Relaxed structures: InGa3As4

In InGa3As4, one As atom in 24 (site 7 of 8) was replaced by P, Se or Sb. All runs used one cell of 48 atoms, in which the atoms and the lattice relaxed.

InGa3As4 (P3m1), relaxed in r2SCAN (VASP):
{"group": "P3m1", "cell": {"a": 4.07, "c": 26.951}, "sites": [["As", "1b", "1/3", "2/3", 0.0821], ["As", "1b", "1/3", "2/3", 0.3541], ["As", "1b", "1/3", "2/3", 0.597], ["As", "1b", "1/3", "2/3", 0.8399], ["As", "1c", "2/3", "1/3", 0.2176], ["As", "1c", "2/3", "1/3", 0.4755], ["As", "1c", "2/3", "1/3", 0.7184], ["As", "1c", "2/3", "1/3", 0.9614], ["Ga", "1b", "1/3", "2/3", 0.5055], ["Ga", "1b", "1/3", "2/3", 0.7483], ["Ga", "1b", "1/3", "2/3", 0.9912], ["Ga", "1c", "2/3", "1/3", 0.384], ["Ga", "1c", "2/3", "1/3", 0.6269], ["Ga", "1c", "2/3", "1/3", 0.8698], ["In", "1b", "1/3", "2/3", 0.2561], ["In", "1c", "2/3", "1/3", 0.1203]]}

InGa3As4 (P3m1), relaxed in PBEsol (VASP):
{"group": "P3m1", "cell": {"a": 4.063, "c": 26.915}, "sites": [["As", "1b", "1/3", "2/3", 0.0821], ["As", "1b", "1/3", "2/3", 0.3542], ["As", "1b", "1/3", "2/3", 0.5969], ["As", "1b", "1/3", "2/3", 0.8398], ["As", "1c", "2/3", "1/3", 0.2177], ["As", "1c", "2/3", "1/3", 0.4755], ["As", "1c", "2/3", "1/3", 0.7184], ["As", "1c", "2/3", "1/3", 0.9614], ["Ga", "1b", "1/3", "2/3", 0.5054], ["Ga", "1b", "1/3", "2/3", 0.7482], ["Ga", "1b", "1/3", "2/3", 0.991], ["Ga", "1c", "2/3", "1/3", 0.3839], ["Ga", "1c", "2/3", "1/3", 0.6268], ["Ga", "1c", "2/3", "1/3", 0.8696], ["In", "1b", "1/3", "2/3", 0.2565], ["In", "1c", "2/3", "1/3", 0.1207]]}

P substituting for As (site 7 of 8) in InGa3As4 (P3m1), 1 in 24, relaxed in r2SCAN (VASP):
{"group": "P31m", "cell": {"a": 7.037, "c": 26.906}, "sites": [["As", "1a", 0, 0, 0.0823], ["As", "1a", 0, 0, 0.3541], ["As", "1a", 0, 0, 0.5972], ["As", "2b", "1/3", "2/3", 0.0811], ["As", "2b", "1/3", "2/3", 0.3542], ["As", "2b", "1/3", "2/3", 0.5976], ["As", "2b", "1/3", "2/3", 0.84], ["As", "3c", 0, 0.3315, 0.9606], ["As", "3c", 0, 0.332, 0.7192], ["As", "3c", 0, 0.3335, 0.4758], ["As", "3c", 0, 0.3337, 0.2174], ["Ga", "1a", 0, 0, 0.5056], ["Ga", "1a", 0, 0, 0.7508], ["Ga", "1a", 0, 0, 0.9915], ["Ga", "2b", "1/3", "2/3", 0.5059], ["Ga", "2b", "1/3", "2/3", 0.7486], ["Ga", "2b", "1/3", "2/3", 0.99], ["Ga", "3c", 0, 0.3247, 0.8689], ["Ga", "3c", 0, 0.3324, 0.6275], ["Ga", "3c", 0, 0.3333, 0.3841], ["In", "1a", 0, 0, 0.2559], ["In", "2b", "1/3", "2/3", 0.2561], ["In", "3c", 0, 0.3344, 0.12], ["P", "1a", 0, 0, 0.8398]]}

P substituting for As (site 7 of 8) in InGa3As4 (P3m1), 1 in 24, relaxed in PBEsol (VASP):
{"group": "P31m", "cell": {"a": 7.025, "c": 26.879}, "sites": [["As", "1a", 0, 0, 0.4028], ["As", "1a", 0, 0, 0.6459], ["As", "1a", 0, 0, 0.9177], ["As", "2b", "1/3", "2/3", 0.16], ["As", "2b", "1/3", "2/3", 0.4023], ["As", "2b", "1/3", "2/3", 0.6458], ["As", "2b", "1/3", "2/3", 0.919], ["As", "3c", 0, 0.3313, 0.0395], ["As", "3c", 0, 0.3319, 0.2808], ["As", "3c", 0, 0.3335, 0.5242], ["As", "3c", 0, 0.3338, 0.7826], ["Ga", "1a", 0, 0, 0.0086], ["Ga", "1a", 0, 0, 0.2492], ["Ga", "1a", 0, 0, 0.4944], ["Ga", "2b", "1/3", "2/3", 0.0103], ["Ga", "2b", "1/3", "2/3", 0.2515], ["Ga", "2b", "1/3", "2/3", 0.4941], ["Ga", "3c", 0, 0.3241, 0.1314], ["Ga", "3c", 0, 0.3324, 0.3725], ["Ga", "3c", 0, 0.3333, 0.6159], ["In", "1a", 0, 0, 0.7438], ["In", "2b", "1/3", "2/3", 0.7435], ["In", "3c", 0, 0.3346, 0.8797], ["P", "1a", 0, 0, 0.1603]]}

Se substituting for As (site 7 of 8) in InGa3As4 (P3m1), 1 in 24, relaxed in r2SCAN (VASP):
{"group": "P31m", "cell": {"a": 7.082, "c": 26.843}, "sites": [["As", "1a", 0, 0, 0.0821], ["As", "1a", 0, 0, 0.3546], ["As", "1a", 0, 0, 0.597], ["As", "2b", "1/3", "2/3", 0.0822], ["As", "2b", "1/3", "2/3", 0.3546], ["As", "2b", "1/3", "2/3", 0.5973], ["As", "2b", "1/3", "2/3", 0.8389], ["As", "3c", 0, 0.3333, 0.218], ["As", "3c", 0, 0.3333, 0.962], ["As", "3c", 0, 0.3335, 0.4759], ["As", "3c", 0, 0.3341, 0.7187], ["Ga", "1a", 0, 0, 0.5048], ["Ga", "1a", 0, 0, 0.7448], ["Ga", "1a", 0, 0, 0.9909], ["Ga", "2b", "1/3", "2/3", 0.5051], ["Ga", "2b", "1/3", "2/3", 0.7472], ["Ga", "2b", "1/3", "2/3", 0.9911], ["Ga", "3c", 0, 0.3328, 0.6262], ["Ga", "3c", 0, 0.3334, 0.3839], ["Ga", "3c", 0, 0.3473, 0.8709], ["In", "1a", 0, 0, 0.2563], ["In", "2b", "1/3", "2/3", 0.2562], ["In", "3c", 0, 0.3333, 0.1204], ["Se", "1a", 0, 0, 0.8401]]}

Se substituting for As (site 7 of 8) in InGa3As4 (P3m1), 1 in 24, relaxed in PBEsol (VASP):
{"group": "P31m", "cell": {"a": 7.074, "c": 26.787}, "sites": [["As", "1a", 0, 0, 0.403], ["As", "1a", 0, 0, 0.6453], ["As", "1a", 0, 0, 0.9177], ["As", "2b", "1/3", "2/3", 0.1611], ["As", "2b", "1/3", "2/3", 0.4027], ["As", "2b", "1/3", "2/3", 0.6454], ["As", "2b", "1/3", "2/3", 0.9177], ["As", "3c", 0, 0.6658, 0.2813], ["As", "3c", 0, 0.6665, 0.5241], ["As", "3c", 0, 0.6667, 0.7819], ["As", "3c", 0, 0.6669, 0.0379], ["Ga", "1a", 0, 0, 0.009], ["Ga", "1a", 0, 0, 0.2552], ["Ga", "1a", 0, 0, 0.4954], ["Ga", "2b", "1/3", "2/3", 0.0089], ["Ga", "2b", "1/3", "2/3", 0.253], ["Ga", "2b", "1/3", "2/3", 0.4951], ["Ga", "3c", 0, 0.6537, 0.1291], ["Ga", "3c", 0, 0.6665, 0.6163], ["Ga", "3c", 0, 0.6672, 0.3739], ["In", "1a", 0, 0, 0.7436], ["In", "2b", "1/3", "2/3", 0.7437], ["In", "3c", 0, 0.6667, 0.8794], ["Se", "1a", 0, 0, 0.1597]]}

Sb substituting for As (site 7 of 8) in InGa3As4 (P3m1), 1 in 24, relaxed in r2SCAN (VASP):
{"group": "P31m", "cell": {"a": 7.073, "c": 27.029}, "sites": [["As", "1a", 0, 0, 0.0821], ["As", "1a", 0, 0, 0.3541], ["As", "1a", 0, 0, 0.5965], ["As", "2b", "1/3", "2/3", 0.084], ["As", "2b", "1/3", "2/3", 0.3539], ["As", "2b", "1/3", "2/3", 0.5954], ["As", "2b", "1/3", "2/3", 0.8399], ["As", "3c", 0, 0.663, 0.9632], ["As", "3c", 0, 0.6642, 0.7168], ["As", "3c", 0, 0.6671, 0.4748], ["As", "3c", 0, 0.6673, 0.2182], ["Ga", "1a", 0, 0, 0.505], ["Ga", "1a", 0, 0, 0.7435], ["Ga", "1a", 0, 0, 0.991], ["Ga", "2b", "1/3", "2/3", 0.5042], ["Ga", "2b", "1/3", "2/3", 0.7479], ["Ga", "2b", "1/3", "2/3", 0.9936], ["Ga", "3c", 0, 0.6494, 0.8719], ["Ga", "3c", 0, 0.6647, 0.6254], ["Ga", "3c", 0, 0.6667, 0.3835], ["In", "1a", 0, 0, 0.2565], ["In", "2b", "1/3", "2/3", 0.2561], ["In", "3c", 0, 0.6685, 0.1212], ["Sb", "1a", 0, 0, 0.8402]]}

Sb substituting for As (site 7 of 8) in InGa3As4 (P3m1), 1 in 24, relaxed in PBEsol (VASP):
{"group": "P31m", "cell": {"a": 7.061, "c": 26.994}, "sites": [["As", "1a", 0, 0, 0.4035], ["As", "1a", 0, 0, 0.6458], ["As", "1a", 0, 0, 0.9182], ["As", "2b", "1/3", "2/3", 0.1602], ["As", "2b", "1/3", "2/3", 0.4045], ["As", "2b", "1/3", "2/3", 0.6461], ["As", "2b", "1/3", "2/3", 0.9159], ["As", "3c", 0, 0.3326, 0.7817], ["As", "3c", 0, 0.333, 0.5251], ["As", "3c", 0, 0.3357, 0.2832], ["As", "3c", 0, 0.3372, 0.0369], ["Ga", "1a", 0, 0, 0.0096], ["Ga", "1a", 0, 0, 0.2566], ["Ga", "1a", 0, 0, 0.4951], ["Ga", "2b", "1/3", "2/3", 0.0066], ["Ga", "2b", "1/3", "2/3", 0.2523], ["Ga", "2b", "1/3", "2/3", 0.4958], ["Ga", "3c", 0, 0.3334, 0.6165], ["Ga", "3c", 0, 0.3352, 0.3746], ["Ga", "3c", 0, 0.3508, 0.1282], ["In", "1a", 0, 0, 0.7431], ["In", "2b", "1/3", "2/3", 0.7436], ["In", "3c", 0, 0.3311, 0.8786], ["Sb", "1a", 0, 0, 0.1597]]}
